Crystal record: FeRhNi4 (Amm2)

The starting structure is a calculated one from the Alexandria database (agm005731929).

The geometry is from PBEsol (VASP, 450 eV cutoff) under symmetry constraints. Single-point runs followed with r2SCAN (VASP). Values from the machine-learned potential PET-OMat-S follow a separate relaxation.

Computing times, on virtual CPUs of a shared AMD EPYC server
Method | k-points | One run
PBEsol (VASP) | 10×10×10 | not given
r2SCAN (VASP) | 10×10×10 | not given
PET-OMat-S | n/a | under 1 s on 1 CPU
PBEsol+DMFT (w2dynamics) | 10×10×10 | 15 min on 16 CPUs
One run is the wall time to compute the 6-atom cell from scratch, at fixed geometry with those k-points, plus any analysis of its bands, orbitals and charges, which differs between methods. DMFT's k-points and times are for primitive cells, which can have fewer atoms, and one run covers its bands and all the iterations of its loop.

The density of states is a broadened average over interpolated bands, and can be 20% or more from the value at the Fermi level itself. Bulk FeRhNi4 was computed with parallel spins. At its relaxed geometry under PBEsol, one antiparallel start ends about 40 meV per magnetic atom higher, and no other order was tried. The k-mesh alone can make changes of about 3% in the density of states, so its trend here is hardly resolved.

Property | Method and value
Formation energy (eV/atom) | PBEsol gives −0.027, PET-OMat-S gives −0.038
Spin moment per atom (μB) | PBEsol gives 1.03, r2SCAN gives 1.12
Volume per atom (Å³) | PBEsol gives 11.16, PET-OMat-S gives 11.57
Bulk modulus (GPa) | PET-OMat-S gives 171
Density of states at E_F (states/eV per atom) | PBEsol gives 1.00, r2SCAN gives 0.75

It has no band gap in PBEsol, and the states at the Fermi level are mainly Ni d. Dynamical mean-field theory (PBEsol+DMFT in w2dynamics; U = 6.6 eV and J = 0.82 eV on Fe d; U = 8.5 eV and J = 0.93 eV on Ni d; U = 4.5 eV and J = 0.67 eV on Rh d) describes the paramagnet at 600 K. Such results depend on U and J. The paramagnet is a bad metal, in which d electrons of Fe scatter too strongly to form quasiparticles, so it has no mass enhancement. It has unscreened d moments of up to 2.6 μB.

At 0 K, PET-OMat-S finds no imaginary vibration in a supercell of 48 atoms.

Orthorhombic, Amm2 (No. 38), with a = 4.073 Å, b = 7.546 Å, c = 4.357 Å
Fe 2a (0, 0, 0.000)
Ni 4d (0, 0.171, 0.487), 4e (1/2, 0.168, 0.157)
Rh 2b (1/2, 0, 0.652)